Relaxed structures: Ba2AgCuAs2

In Ba2AgCuAs2, every As atom was replaced by Sb or Bi. Each began in the structure of Ba2AgCuAs2, and the atoms and the lattice relaxed within its symmetry.

Ba2AgCuAs2 (P-6m2), relaxed in PBEsol+D3(BJ) (VASP):
{"group": "P-6m2", "cell": {"a": 4.394, "c": 8.743}, "sites": [["Ag", "1d", "1/3", "2/3", 0.5], ["As", "1b", 0, 0, 0.5], ["As", "1c", "1/3", "2/3", 0], ["Ba", "2i", "2/3", "1/3", 0.2467], ["Cu", "1a", 0, 0, 0]]}

Ba2AgCuAs2 (P-6m2), relaxed in rev-vdW-DF2 (CP2K):
{"group": "P-6m2", "cell": {"a": 4.543, "c": 9.114}, "sites": [["Ag", "1d", "1/3", "2/3", 0.5], ["As", "1b", 0, 0, 0.5], ["As", "1c", "1/3", "2/3", 0], ["Ba", "2i", "2/3", "1/3", 0.2472], ["Cu", "1a", 0, 0, 0]]}

Ba2AgCuSb2 (P-6m2), relaxed in rev-vdW-DF2 (CP2K):
{"group": "P-6m2", "cell": {"a": 4.8, "c": 9.386}, "sites": [["Ag", "1d", "1/3", "2/3", 0.5], ["Ba", "2i", "2/3", "1/3", 0.2479], ["Cu", "1a", 0, 0, 0], ["Sb", "1b", 0, 0, 0.5], ["Sb", "1c", "1/3", "2/3", 0]]}

Ba2AgCuBi2 (P-6m2), relaxed in PBEsol (our DFT code):
{"group": "P-6m2", "cell": {"a": 4.81, "c": 9.267}, "sites": [["Ag", "1d", "1/3", "2/3", 0.5], ["Ba", "2i", "2/3", "1/3", 0.2476], ["Bi", "1b", 0, 0, 0.5], ["Bi", "1c", "1/3", "2/3", 0], ["Cu", "1a", 0, 0, 0]]}

Ba2AgCuBi2 (P-6m2), relaxed in PBEsol+D3(BJ) (VASP):
{"group": "P-6m2", "cell": {"a": 4.761, "c": 8.905}, "sites": [["Ag", "1d", "1/3", "2/3", 0.5], ["Ba", "2i", "2/3", "1/3", 0.2475], ["Bi", "1b", 0, 0, 0.5], ["Bi", "1c", "1/3", "2/3", 0], ["Cu", "1a", 0, 0, 0]]}

Ba2AgCuBi2 (P-6m2), relaxed in HSE06 (our DFT code):
{"group": "P-6m2", "cell": {"a": 4.884, "c": 9.439}, "sites": [["Ag", "1d", "1/3", "2/3", 0.5], ["Ba", "2i", "2/3", "1/3", 0.2481], ["Bi", "1b", 0, 0, 0.5], ["Bi", "1c", "1/3", "2/3", 0], ["Cu", "1a", 0, 0, 0]]}

Ba2AgCuBi2 (P-6m2), relaxed in rev-vdW-DF2 (CP2K):
{"group": "P-6m2", "cell": {"a": 4.934, "c": 9.467}, "sites": [["Ag", "1d", "1/3", "2/3", 0.5], ["Ba", "2i", "2/3", "1/3", 0.2479], ["Bi", "1b", 0, 0, 0.5], ["Bi", "1c", "1/3", "2/3", 0], ["Cu", "1a", 0, 0, 0]]}

Ba2AgCuSb2 (P-6m2), held on the lattice of Ba2AgCuAs2, relaxed in r2SCAN (our DFT code):
{"group": "P-6m2", "cell": {"a": 4.501, "c": 9.103}, "sites": [["Ag", "1d", "1/3", "2/3", 0.5], ["Ba", "2i", "2/3", "1/3", 0.2472], ["Cu", "1a", 0, 0, 0], ["Sb", "1b", 0, 0, 0.5], ["Sb", "1c", "1/3", "2/3", 0]]}

Ba2AgCuSb2 (P-6m2), held on the lattice of Ba2AgCuAs2, relaxed in PBEsol (our DFT code):
{"group": "P-6m2", "cell": {"a": 4.438, "c": 8.988}, "sites": [["Ag", "1d", "1/3", "2/3", 0.5], ["Ba", "2i", "2/3", "1/3", 0.2465], ["Cu", "1a", 0, 0, 0], ["Sb", "1b", 0, 0, 0.5], ["Sb", "1c", "1/3", "2/3", 0]]}

Ba2AgCuSb2 (P-6m2), held on the lattice of Ba2AgCuAs2, relaxed in HSE06 (our DFT code):
{"group": "P-6m2", "cell": {"a": 4.522, "c": 9.068}, "sites": [["Ag", "1d", "1/3", "2/3", 0.5], ["Ba", "2i", "2/3", "1/3", 0.2474], ["Cu", "1a", 0, 0, 0], ["Sb", "1b", 0, 0, 0.5], ["Sb", "1c", "1/3", "2/3", 0]]}

Ba2AgCuSb2 (P-6m2), held on the lattice of Ba2AgCuAs2, relaxed in rev-vdW-DF2 (CP2K):
{"group": "P-6m2", "cell": {"a": 4.543, "c": 9.113}, "sites": [["Ag", "1d", "1/3", "2/3", 0.5], ["Ba", "2i", "2/3", "1/3", 0.2469], ["Cu", "1a", 0, 0, 0], ["Sb", "1b", 0, 0, 0.5], ["Sb", "1c", "1/3", "2/3", 0]]}
